Relaxed structures: Sb

The crystal structure of Sb was changed from R-3m to Pm-3m, Im-3m or P63/mmc. The composition was held, and the atoms and the lattice relaxed within each structure's symmetry.

Sb (P63/mmc), unstable to distortion according to a learned potential, relaxed in PBE (VASP):
{"group": "P6_3/mmc", "cell": {"a": 4.137, "c": 4.071}, "sites": [["Sb", "2c", "1/3", "2/3", 0.25]]}
